Relaxed structures: GeSi5N8

In GeSi5N8, one N atom in 16 (site 7 of 8) was replaced by C, O or Se. All runs used one cell of 28 atoms, in which the atoms and the lattice relaxed.

C substituting for N (site 7 of 8) in GeSi5N8 (Pm), 1 in 16, spin-polarized, relaxed in r2SCAN (VASP):
28
Lattice="0 -5.9032 0 7.6949 0 0.035 -3.817 -2.9516 6.6673" pbc="T T T"
N 5.251 -5.911 0.218
N 5.251 -2.944 0.218
Si 5.186 -4.427 1.168
Si 5.279 -1.476 1.192
Si 2.224 -4.427 1.601
Si 2.273 -1.476 1.592
N 1.438 -5.917 2.045
N 1.438 -2.938 2.045
C -1.024 -4.427 2.196
N 3.824 -4.427 2.238
N -0.992 -1.476 2.182
N 3.879 -1.476 2.234
Si -0.165 -5.943 2.716
Si -0.165 -2.911 2.716
Si 4.062 -7.379 3.955
Si 4.049 -4.427 3.954
N 0.081 -5.93 4.431
N 4.854 -5.898 4.417
N 4.854 -2.956 4.417
N 0.081 -2.925 4.431
N 2.495 -7.379 4.712
N 2.482 -4.427 4.712
Si 1.653 -5.904 5.154
Si 1.653 -2.951 5.154
Ge -1.388 -5.904 5.515
Ge -1.388 -2.95 5.515
N -1.434 -4.427 6.548
N -1.459 -7.379 6.556

C substituting for N (site 7 of 8) in GeSi5N8 (Pm), 1 in 16, spin-polarized, relaxed in PBEsol (VASP):
28
Lattice="0 -5.9142 0 7.7096 0 0.0383 -3.8215 -2.9571 6.6817" pbc="T T T"
N 5.259 -5.922 0.211
N 5.259 -2.949 0.211
Si 5.195 -4.436 1.167
Si 5.286 -1.479 1.188
Si 2.221 -4.436 1.616
Si 2.273 -1.479 1.608
N 1.434 -5.929 2.062
N 1.434 -2.942 2.062
C -1.04 -4.436 2.206
N 3.829 -4.436 2.242
N -1.004 -1.479 2.185
N 3.888 -1.479 2.239
Si -0.182 -5.951 2.726
Si -0.182 -2.92 2.726
Si 4.086 -7.393 3.962
Si 4.074 -4.436 3.958
N 0.082 -5.944 4.445
N 4.883 -5.909 4.427
N 4.883 -2.962 4.427
N 0.082 -2.927 4.445
N 2.511 -7.393 4.717
N 2.499 -4.436 4.716
Si 1.664 -5.915 5.156
Si 1.664 -2.956 5.156
Ge -1.382 -5.916 5.537
Ge -1.382 -2.956 5.537
N -1.463 -7.393 6.578
N -1.437 -4.436 6.57

O substituting for N (site 7 of 8) in GeSi5N8 (Pm), 1 in 16, relaxed in r2SCAN (VASP):
28
Lattice="0 -5.8962 0 7.6792 0 0.0024 -3.8375 -2.9481 6.6932" pbc="T T T"
N 5.266 -5.895 0.209
N 5.266 -2.949 0.209
Si 5.187 -4.422 1.146
Si 5.233 -1.474 1.171
Si 2.232 -4.422 1.584
Si 2.241 -1.474 1.588
N 1.412 -5.895 2.029
N 1.412 -2.949 2.029
O -1.028 -4.422 2.181
N 3.84 -4.422 2.229
N -1.023 -1.474 2.18
N 3.849 -1.474 2.221
Si -0.169 -5.968 2.724
Si -0.169 -2.876 2.724
Si 4.029 -7.37 3.944
Si 4.019 -4.422 3.958
N 0.053 -5.906 4.429
N 4.818 -5.894 4.409
N 4.818 -2.951 4.409
N 0.053 -2.938 4.429
N 2.461 -7.37 4.7
N 2.454 -4.422 4.71
Si 1.626 -5.901 5.157
Si 1.626 -2.943 5.157
Ge -1.409 -5.894 5.533
Ge -1.409 -2.95 5.533
N -1.452 -7.37 6.571
N -1.456 -4.422 6.575

O substituting for N (site 7 of 8) in GeSi5N8 (Pm), 1 in 16, relaxed in PBEsol (VASP):
28
Lattice="0 -5.899 0 7.7011 0 0.0041 -3.847 -2.9495 6.7116" pbc="T T T"
N 5.276 -5.9 0.199
N 5.276 -2.949 0.199
Si 5.188 -4.424 1.138
Si 5.24 -1.475 1.166
Si 2.235 -4.424 1.601
Si 2.245 -1.475 1.605
N 1.409 -5.899 2.044
N 1.409 -2.95 2.044
O -1.038 -4.424 2.181
N 3.851 -4.424 2.238
N -1.036 -1.475 2.184
N 3.861 -1.475 2.229
Si -0.182 -5.967 2.735
Si -0.182 -2.881 2.735
Si 4.055 -7.374 3.955
Si 4.043 -4.424 3.969
N 0.051 -5.912 4.445
N 4.851 -5.896 4.424
N 4.851 -2.952 4.424
N 0.051 -2.936 4.445
N 2.478 -7.374 4.705
N 2.468 -4.424 4.715
Si 1.633 -5.904 5.161
Si 1.633 -2.945 5.161
Ge -1.403 -5.897 5.558
Ge -1.403 -2.952 5.558
N -1.449 -7.374 6.599
N -1.452 -4.424 6.602

Se substituting for N (site 7 of 8) in GeSi5N8 (Pm), 1 in 16, relaxed in r2SCAN (VASP):
28
Lattice="0 -5.9177 0 7.9685 0 0.1406 -3.8644 -2.9589 6.636" pbc="T T T"
N 5.308 -5.975 0.245
N 3.028 -4.438 0.227
N 5.308 -2.902 0.245
Si 4.739 -4.438 0.931
Si 5.47 -1.479 1.267
Se -0.857 -4.438 1.502
Si 2.491 -1.479 1.603
Si 2.393 -4.438 1.867
N 1.623 -5.974 2.146
N 1.623 -2.903 2.146
N -0.96 -1.479 2.136
N 4.088 -1.479 2.327
N 3.997 -4.438 2.469
Si -0.014 -6.057 2.726
Si -0.014 -2.82 2.726
Si 4.206 -7.397 4.082
Si 4.227 -4.438 4.167
N 0.134 -5.921 4.417
N 0.134 -2.955 4.417
N 4.995 -5.924 4.601
N 4.995 -2.952 4.601
N 2.573 -7.397 4.755
N 2.579 -4.438 4.765
Si 1.72 -5.903 5.158
Si 1.72 -2.974 5.158
Ge -1.388 -6.021 5.519
Ge -1.388 -2.856 5.519
N -1.404 -4.438 6.513

Se substituting for N (site 7 of 8) in GeSi5N8 (Pm), 1 in 16, relaxed in PBEsol (VASP):
28
Lattice="0 -6.0444 0 7.9012 0 0.0495 -3.9072 -3.0222 6.6105" pbc="T T T"
N 2.851 -4.533 0.073
N 5.196 -2.952 0.176
N 5.196 -0.07 0.176
Si 4.662 -4.533 0.826
Si 5.384 -1.511 1.182
Se 7.034 -4.533 1.484
Si 2.456 -1.511 1.632
Si 2.252 -4.533 1.793
N 1.582 -6.128 2.112
N 1.582 -2.938 2.112
N -0.985 -1.511 2.083
N 4.054 -1.511 2.303
N 3.895 -4.533 2.362
Si -0.062 -6.192 2.656
Si -0.062 -2.874 2.656
Si 4.169 -7.556 4.041
Si 4.176 -4.533 4.07
N 0.078 -6.057 4.358
N 0.078 -3.009 4.358
N 4.96 -6.054 4.54
N 4.96 -3.012 4.54
N 2.537 -7.556 4.716
N 2.539 -4.533 4.715
Si 1.676 -6.033 5.083
Si 1.676 -3.034 5.083
Ge -1.372 -6.048 5.516
Ge -1.372 -3.019 5.516
N -1.416 -4.533 6.516
